LuBi3O4Br4 (I4mm)

LuBi3O4Br4 was derived from LuOBr (P4/nmm) by replacing 75% of the Lu by Bi in an ordered pattern.

Our DFT code relaxed the cell in r2SCAN+D3(BJ), with our DFT code's soft PAW datasets, plane waves to 500 eV, Gaussian smearing of 0.02 eV. A copy was also relaxed with the hybrid HSE06+D3(BJ) (our DFT code), rVV10 (our DFT code) and the machine-learned potential SevenNet-l3i5+D3(BJ).

Computing times, on virtual CPUs of a shared AMD EPYC server
Method | k-points | One run
r2SCAN+D3(BJ) (our DFT code) | 5×5×5 | 1.9 min on 1 CPU
rVV10 (our DFT code) | 5×5×5 | 49 s on 1 CPU
TASK (GPAW) | 5×5×5 | not given
HSE06+D3(BJ) (our DFT code) | 3×3×3 | 2.8 min on 1 CPU
SevenNet-l3i5+D3(BJ) | n/a | under 1 s on 1 CPU
One run is the wall time to compute the 12-atom cell from scratch, at fixed geometry with those k-points, plus any analysis of its bands, orbitals and charges, which differs between methods. Semilocal runs correct the energies, forces and stresses of HSE06+D3(BJ) (our DFT code) for a coarse k-mesh, and a single run's time leaves them out.

Spin-orbit coupling is left out of the properties listed below, though the crystal holds Bi. The formation energy's elemental references include the Br2 molecule. HSE06+D3(BJ) (our DFT code): In tests on layered crystals, this functional made a layer's own lattice about 1% too small, and put the layers about 3% too close. The HSE06+D3(BJ) k-mesh is coarse, which can put its gap about 0.05 eV off.

Tetragonal, I4mm (No. 107), with a = 5.482 Å, c = 16.451 Å
O 8c (0.247, 0.247, 0.2478)
Br 4b (0, 1/2, 0.0822), 2a (0, 0, 0.4211), 2a (0, 0, 0.9211)
Bi 4b (0, 1/2, 0.3240), 2a (0, 0, 0.6741)
Lu 2a (0, 0, 0.1799)

Property | r2SCAN+D3(BJ) | HSE06+D3(BJ) | rVV10 | SevenNet-l3i5+D3(BJ)
Band gap (eV) | 2.87 | 3.31 | 2.27 | n/a
Formation energy (eV/atom) | −1.832 | −1.746 | −1.787 | −1.761
Volume per atom (Å³) | 20.60 | 19.65 | 21.30 | 20.41
Bulk modulus (GPa) | n/a | 47 | 42 | 38
Harmonic-mean electron mass (m_e) | 0.312 | 0.290 | 0.290 | n/a
Harmonic-mean hole mass (m_e) | 1.16 | 0.96 | 1.28 | n/a
Shear modulus (GPa) | n/a | 31 | 24 | 22

In r2SCAN+D3(BJ) the gap is indirect; the valence edge is mainly Br p and O p; the conduction edge is mainly Bi p.

At 0 K, r2SCAN+D3(BJ) finds no imaginary vibration at the zone centre. Its r2SCAN+D3(BJ) energy of mixing from LuOBr and BiOBr in the P4/nmm structure is +12 meV/atom.